Relaxed structures: Pb4Cu4TeSSe4

Biaxial strain was applied to Pb4Cu4TeSSe4 in the (100) plane. Positive strain is tensile. Indices refer to the conventional cell of the ordered crystal (P-1). The atoms and the rest of the lattice relaxed, so that the only stress is the imposed one.

Pb4Cu4TeSSe4 (P-1), relaxed in vdW-DF3-opt2 (Quantum ESPRESSO):
{"group": "P-1", "cell": {"a": 6.454, "b": 7.263, "c": 8.202, "alpha": 110.82, "beta": 101.26, "gamma": 107.08}, "sites": [["Cu", "2i", 0.2135, 0.6286, 0.5703], ["Cu", "2i", 0.3103, 0.8302, 0.9264], ["Pb", "2i", 0.2, 0.0667, 0.3993], ["Pb", "2i", 0.3219, 0.4772, 0.1342], ["S", "1h", 0.5, 0.5, 0.5], ["Se", "2i", 0.0497, 0.4408, 0.7431], ["Se", "2i", 0.4479, 0.0298, 0.7445], ["Te", "1a", 0, 0, 0]]}

Pb4Cu4TeSSe4 (P-1), -2.4% biaxial strain in the (100) plane, relaxed in r2SCAN (VASP):
{"group": "P-1", "cell": {"a": 6.74, "b": 7.22, "c": 7.963, "alpha": 110.28, "beta": 100.14, "gamma": 107.86}, "sites": [["Cu", "2i", 0.22, 0.6236, 0.5654], ["Cu", "2i", 0.2981, 0.8388, 0.9234], ["Pb", "2i", 0.2117, 0.0685, 0.4079], ["Pb", "2i", 0.306, 0.475, 0.1261], ["S", "1h", 0.5, 0.5, 0.5], ["Se", "2i", 0.0414, 0.443, 0.7402], ["Se", "2i", 0.4621, 0.0309, 0.7481], ["Te", "1a", 0, 0, 0]]}

Pb4Cu4TeSSe4 (P-1), -2.4% biaxial strain in the (100) plane, relaxed in PBEsol (GPAW):
{"group": "P-1", "cell": {"a": 6.578, "b": 7.045, "c": 7.884, "alpha": 110.41, "beta": 100.33, "gamma": 106.65}, "sites": [["Cu", "2i", 0.2137, 0.6251, 0.5648], ["Cu", "2i", 0.3036, 0.8343, 0.9256], ["Pb", "2i", 0.2025, 0.073, 0.4097], ["Pb", "2i", 0.3179, 0.4725, 0.1255], ["S", "1h", 0.5, 0.5, 0.5], ["Se", "2i", 0.0423, 0.4399, 0.7431], ["Se", "2i", 0.459, 0.0308, 0.7453], ["Te", "1a", 0, 0, 0]]}

Pb4Cu4TeSSe4 (P-1), -2.4% biaxial strain in the (100) plane, relaxed in vdW-DF3-opt2 (Quantum ESPRESSO):
{"group": "P-1", "cell": {"a": 6.589, "b": 7.09, "c": 8.005, "alpha": 110.82, "beta": 100.63, "gamma": 105.86}, "sites": [["Cu", "2i", 0.2105, 0.6259, 0.5671], ["Cu", "2i", 0.3093, 0.831, 0.9248], ["Pb", "2i", 0.2026, 0.0739, 0.4079], ["Pb", "2i", 0.3189, 0.4698, 0.1266], ["S", "1h", 0.5, 0.5, 0.5], ["Se", "2i", 0.044, 0.438, 0.7425], ["Se", "2i", 0.4555, 0.0327, 0.7463], ["Te", "1a", 0, 0, 0]]}

Pb4Cu4TeSSe4 (P-1), -1.2% biaxial strain in the (100) plane, relaxed in r2SCAN (VASP):
{"group": "P-1", "cell": {"a": 6.679, "b": 7.309, "c": 8.061, "alpha": 110.28, "beta": 100.4, "gamma": 108.49}, "sites": [["Cu", "2i", 0.2194, 0.6241, 0.5658], ["Cu", "2i", 0.2991, 0.8391, 0.9241], ["Pb", "2i", 0.2103, 0.0647, 0.403], ["Pb", "2i", 0.3075, 0.4786, 0.1308], ["S", "1h", 0.5, 0.5, 0.5], ["Se", "2i", 0.0445, 0.4451, 0.7415], ["Se", "2i", 0.4587, 0.0288, 0.7467], ["Te", "1a", 0, 0, 0]]}

Pb4Cu4TeSSe4 (P-1), -1.2% biaxial strain in the (100) plane, relaxed in PBEsol (GPAW):
{"group": "P-1", "cell": {"a": 6.514, "b": 7.131, "c": 7.981, "alpha": 110.41, "beta": 100.62, "gamma": 107.25}, "sites": [["Cu", "2i", 0.2147, 0.6263, 0.5662], ["Cu", "2i", 0.3039, 0.8337, 0.9258], ["Pb", "2i", 0.2015, 0.0694, 0.4055], ["Pb", "2i", 0.3194, 0.4757, 0.129], ["S", "1h", 0.5, 0.5, 0.5], ["Se", "2i", 0.0445, 0.4413, 0.7434], ["Se", "2i", 0.4558, 0.0295, 0.7448], ["Te", "1a", 0, 0, 0]]}

Pb4Cu4TeSSe4 (P-1), -1.2% biaxial strain in the (100) plane, relaxed in vdW-DF3-opt2 (Quantum ESPRESSO):
{"group": "P-1", "cell": {"a": 6.522, "b": 7.177, "c": 8.104, "alpha": 110.82, "beta": 100.93, "gamma": 106.49}, "sites": [["Cu", "2i", 0.2118, 0.6274, 0.5687], ["Cu", "2i", 0.31, 0.831, 0.9256], ["Pb", "2i", 0.2011, 0.0704, 0.4036], ["Pb", "2i", 0.3204, 0.4736, 0.1304], ["S", "1h", 0.5, 0.5, 0.5], ["Se", "2i", 0.0467, 0.4396, 0.7429], ["Se", "2i", 0.4522, 0.0311, 0.7452], ["Te", "1a", 0, 0, 0]]}

Pb4Cu4TeSSe4 (P-1), +1.2% biaxial strain in the (100) plane, relaxed in r2SCAN (VASP):
{"group": "P-1", "cell": {"a": 6.561, "b": 7.488, "c": 8.256, "alpha": 110.28, "beta": 100.99, "gamma": 109.7}, "sites": [["Cu", "2i", 0.222, 0.626, 0.5682], ["Cu", "2i", 0.2992, 0.8383, 0.9255], ["Pb", "2i", 0.2083, 0.057, 0.3937], ["Pb", "2i", 0.3106, 0.4845, 0.1396], ["S", "1h", 0.5, 0.5, 0.5], ["Se", "2i", 0.0507, 0.4488, 0.7431], ["Se", "2i", 0.4506, 0.0254, 0.7451], ["Te", "1a", 0, 0, 0]]}

Pb4Cu4TeSSe4 (P-1), +1.2% biaxial strain in the (100) plane, relaxed in PBEsol (GPAW):
{"group": "P-1", "cell": {"a": 6.384, "b": 7.305, "c": 8.175, "alpha": 110.41, "beta": 101.26, "gamma": 108.41}, "sites": [["Cu", "2i", 0.2189, 0.6296, 0.5692], ["Cu", "2i", 0.3033, 0.8321, 0.9266], ["Pb", "2i", 0.2, 0.0619, 0.397], ["Pb", "2i", 0.3218, 0.4822, 0.1365], ["S", "1h", 0.5, 0.5, 0.5], ["Se", "2i", 0.0505, 0.4432, 0.7429], ["Se", "2i", 0.4475, 0.0279, 0.7447], ["Te", "1a", 0, 0, 0]]}

Pb4Cu4TeSSe4 (P-1), +1.2% biaxial strain in the (100) plane, relaxed in vdW-DF3-opt2 (Quantum ESPRESSO):
{"group": "P-1", "cell": {"a": 6.387, "b": 7.352, "c": 8.301, "alpha": 110.82, "beta": 101.62, "gamma": 107.67}, "sites": [["Cu", "2i", 0.2162, 0.6306, 0.5723], ["Cu", "2i", 0.3103, 0.8292, 0.9274], ["Pb", "2i", 0.1993, 0.0634, 0.3951], ["Pb", "2i", 0.3227, 0.4807, 0.1381], ["S", "1h", 0.5, 0.5, 0.5], ["Se", "2i", 0.0537, 0.4417, 0.7429], ["Se", "2i", 0.4429, 0.0287, 0.744], ["Te", "1a", 0, 0, 0]]}

Pb4Cu4TeSSe4 (P-1), +2.4% biaxial strain in the (100) plane, relaxed in r2SCAN (VASP):
{"group": "P-1", "cell": {"a": 6.504, "b": 7.577, "c": 8.354, "alpha": 110.28, "beta": 101.32, "gamma": 110.3}, "sites": [["Cu", "2i", 0.2248, 0.6269, 0.5693], ["Cu", "2i", 0.2988, 0.837, 0.9262], ["Pb", "2i", 0.2075, 0.053, 0.3891], ["Pb", "2i", 0.3119, 0.487, 0.1439], ["S", "1h", 0.5, 0.5, 0.5], ["Se", "2i", 0.0541, 0.4503, 0.7435], ["Se", "2i", 0.4456, 0.0237, 0.7446], ["Te", "1a", 0, 0, 0]]}

Pb4Cu4TeSSe4 (P-1), +2.4% biaxial strain in the (100) plane, relaxed in PBEsol (GPAW):
{"group": "P-1", "cell": {"a": 6.314, "b": 7.391, "c": 8.272, "alpha": 110.41, "beta": 101.67, "gamma": 108.94}, "sites": [["Cu", "2i", 0.222, 0.6322, 0.5709], ["Cu", "2i", 0.3027, 0.8306, 0.9271], ["Pb", "2i", 0.2, 0.0587, 0.3929], ["Pb", "2i", 0.3223, 0.4851, 0.1404], ["S", "1h", 0.5, 0.5, 0.5], ["Se", "2i", 0.055, 0.4438, 0.7424], ["Se", "2i", 0.4416, 0.0274, 0.7448], ["Te", "1a", 0, 0, 0]]}

Pb4Cu4TeSSe4 (P-1), +2.4% biaxial strain in the (100) plane, relaxed in vdW-DF3-opt2 (Quantum ESPRESSO):
{"group": "P-1", "cell": {"a": 6.312, "b": 7.439, "c": 8.352, "alpha": 107.3, "beta": 105.48, "gamma": 108.17}, "sites": [["Cu", "2i", 0.3549, 0.9415, 0.5748], ["Cu", "2i", 0.3816, 0.8993, 0.0717], ["Pb", "2i", 0.1809, 0.3421, 0.8583], ["Pb", "2i", 0.1916, 0.3306, 0.3913], ["S", "1b", 0, 0, 0.5], ["Se", "2i", 0.3077, 0.7158, 0.7438], ["Se", "2i", 0.3168, 0.6995, 0.2575], ["Te", "1a", 0, 0, 0]]}

Pb4Cu4TeSSe4 (P-1), +2.4% biaxial strain in the (100) plane, other dimensions held, relaxed in r2SCAN (VASP):
{"group": "P-1", "cell": {"a": 6.651, "b": 7.576, "c": 8.354, "alpha": 110.28, "beta": 100.9, "gamma": 109.45}, "sites": [["Cu", "2i", 0.2221, 0.6267, 0.5678], ["Cu", "2i", 0.2996, 0.8402, 0.9246], ["Pb", "2i", 0.2148, 0.0573, 0.3917], ["Pb", "2i", 0.303, 0.4833, 0.143], ["S", "1h", 0.5, 0.5, 0.5], ["Se", "2i", 0.0529, 0.4522, 0.7418], ["Se", "2i", 0.451, 0.0252, 0.7468], ["Te", "1a", 0, 0, 0]]}

Pb4Cu4TeSSe4 (P-1), +2.4% biaxial strain in the (100) plane, other dimensions held, relaxed in PBEsol (GPAW):
{"group": "P-1", "cell": {"a": 6.48, "b": 7.391, "c": 8.272, "alpha": 110.41, "beta": 101.15, "gamma": 108.19}, "sites": [["Cu", "2i", 0.2193, 0.6295, 0.5681], ["Cu", "2i", 0.3027, 0.8348, 0.9258], ["Pb", "2i", 0.2063, 0.0611, 0.3954], ["Pb", "2i", 0.3139, 0.4825, 0.1395], ["S", "1h", 0.5, 0.5, 0.5], ["Se", "2i", 0.0534, 0.4472, 0.7419], ["Se", "2i", 0.4482, 0.0273, 0.7463], ["Te", "1a", 0, 0, 0]]}

Pb4Cu4TeSSe4 (P-1), +2.4% biaxial strain in the (100) plane, other dimensions held, relaxed in vdW-DF3-opt2 (Quantum ESPRESSO):
{"group": "P-1", "cell": {"a": 6.485, "b": 7.439, "c": 8.399, "alpha": 110.82, "beta": 101.46, "gamma": 107.45}, "sites": [["Cu", "2i", 0.2161, 0.6301, 0.572], ["Cu", "2i", 0.3095, 0.8324, 0.926], ["Pb", "2i", 0.2059, 0.0632, 0.3939], ["Pb", "2i", 0.3146, 0.4808, 0.1407], ["S", "1h", 0.5, 0.5, 0.5], ["Se", "2i", 0.0565, 0.4452, 0.7422], ["Se", "2i", 0.4441, 0.0282, 0.7455], ["Te", "1a", 0, 0, 0]]}
